Relaxed structures: Na2BiSbO6

In Na2BiSbO6, one Na atom in 8 (site 2 of 2) was replaced by Mg or Cd. All runs used one cell of 40 atoms, in which the atoms and the lattice relaxed.

Mg substituting for Na (site 2 of 2) in Na2BiSbO6 (R3), 1 in 8, relaxed in PBE (VASP):
{"group": "R3", "cell": {"a": 11.111, "c": 15.738}, "sites": [["Bi", "3a", 0, 0, 0.1565], ["Bi", "9b", 0, 0.5019, 0.1548], ["Mg", "3a", 0, 0, 0.3665], ["Na", "3a", 0, 0, 0.6337], ["Na", "9b", 0.0023, 0.5018, 0.6345], ["Na", "9b", 0.1663, 0.3335, 0.6932], ["O", "9b", 0, 0.8037, 0.5761], ["O", "9b", 0.0016, 0.306, 0.5717], ["O", "9b", 0.0271, 0.6859, 0.0947], ["O", "9b", 0.0312, 0.1888, 0.0946], ["O", "9b", 0.0338, 0.8682, 0.2478], ["O", "9b", 0.1517, 0.0149, 0.7574], ["O", "9b", 0.1654, 0.139, 0.9062], ["O", "9b", 0.1714, 0.4889, 0.0939], ["Sb", "3a", 0, 0, 0.8394], ["Sb", "9b", 0.1662, 0.8321, 0.1764]]}

Cd substituting for Na (site 2 of 2) in Na2BiSbO6 (R3), 1 in 8, relaxed in PBE (VASP):
{"group": "R3", "cell": {"a": 11.149, "c": 16.01}, "sites": [["Bi", "3a", 0, 0, 0.1542], ["Bi", "9b", 0.1662, 0.8313, 0.4909], ["Cd", "3a", 0, 0, 0.3615], ["Na", "3a", 0, 0, 0.6362], ["Na", "9b", 0.0014, 0.5006, 0.3616], ["Na", "9b", 0.0044, 0.5018, 0.635], ["O", "9b", 0.0284, 0.8628, 0.2424], ["O", "9b", 0.0285, 0.3608, 0.2388], ["O", "9b", 0.0286, 0.6836, 0.0952], ["O", "9b", 0.0315, 0.187, 0.0942], ["O", "9b", 0.1396, 0.6676, 0.2408], ["O", "9b", 0.1507, 0.014, 0.7607], ["O", "9b", 0.1583, 0.4765, 0.0935], ["O", "9b", 0.1649, 0.1378, 0.9075], ["Sb", "3a", 0, 0, 0.8408], ["Sb", "9b", 0.1658, 0.8322, 0.1751]]}
